Relaxed structures: CoGe2

Films of CoGe2 with (10-10) faces were cut to different thicknesses. Each has the bulk's composition, and bare surfaces. The in-plane lattice was held at the bulk's, and all atoms relaxed.

The (10-10) surface of CoGe2 (P-3m1), 5.3 Å film, spin-polarized, relaxed in PBE (GPAW):
6
Lattice="3.0264 0 0 0 5.6117 0 0 0 17.3759" pbc="T T F"
Ge 0 5.165 6.853
Ge 0 2.705 7.498
Co 1.513 0.965 8.108
Co 0 4.647 9.268
Ge 1.513 2.907 9.878
Ge 1.513 0.446 10.523

The (10-10) surface of CoGe2 (P-3m1), 7.9 Å film, spin-polarized, relaxed in PBE (GPAW):
9
Lattice="3.0264 0 0 0 5.6117 0 0 0 20.0014" pbc="T T F"
Ge 0 1.801 6.705
Co 1.513 0.26 7.726
Ge 0 4.098 7.783
Ge 1.513 1.72 9.46
Co 0 0 10.001
Ge 1.513 3.892 10.542
Ge 0 1.514 12.218
Co 1.513 5.352 12.275
Ge 0 3.81 13.297

The (10-10) surface of CoGe2 (P-3m1), 10.5 Å film, relaxed in PBE (GPAW):
12
Lattice="3.0264 0 0 0 5.6117 0 0 0 22.627" pbc="T T F"
Ge 0 1.545 6.735
Ge 0 4.048 7.444
Co 1.513 0.128 8.03
Ge 1.513 1.987 9.431
Ge 1.513 4.321 10.073
Co 0 0.45 10.349
Co 1.513 5.161 12.278
Ge 0 1.291 12.554
Ge 0 3.625 13.195
Co 0 5.484 14.597
Ge 1.513 1.563 15.183
Ge 1.513 4.067 15.892

The (10-10) surface of CoGe2 (P-3m1), 13.1 Å film, relaxed in PBE (GPAW):
15
Lattice="3.0264 0 0 0 5.6117 0 0 0 25.2525" pbc="T T F"
Ge 0 1.713 6.811
Ge 0 4.213 7.516
Co 1.513 0.294 8.08
Ge 1.513 2.16 9.475
Ge 1.513 4.475 10.215
Co 0 0.568 10.339
Ge 0 1.687 12.298
Co 1.513 0 12.626
Ge 0 3.925 12.955
Co 0 5.043 14.914
Ge 1.513 1.136 15.037
Ge 1.513 3.451 15.778
Co 1.513 5.318 17.173
Ge 0 1.398 17.737
Ge 0 3.899 18.442
